Relaxed structures: Cu3Ni3C2

In Cu3Ni3C2, every Ni atom was replaced by Fe, Co or Pd. Each began in the structure of Cu3Ni3C2, and the atoms and the lattice relaxed within its symmetry.

Cu3Ni3C2 (R32), relaxed in PBEsol (VASP):
{"group": "R32", "cell": {"a": 4.639, "c": 12.966}, "sites": [["C", "6c", 0, 0, 0.2592], ["Cu", "9e", 0, 0.3319, 0.5], ["Ni", "9d", 0, 0.6734, 0]]}

Cu3Pd3C2 (R32), held on the lattice of Cu3Ni3C2, relaxed in PBEsol (VASP):
{"group": "R32", "cell": {"a": 4.639, "c": 12.966}, "sites": [["C", "6c", 0, 0, 0.2568], ["Cu", "9d", 0, 0.3098, 0], ["Pd", "9e", 0, 0.6768, 0.5]]}
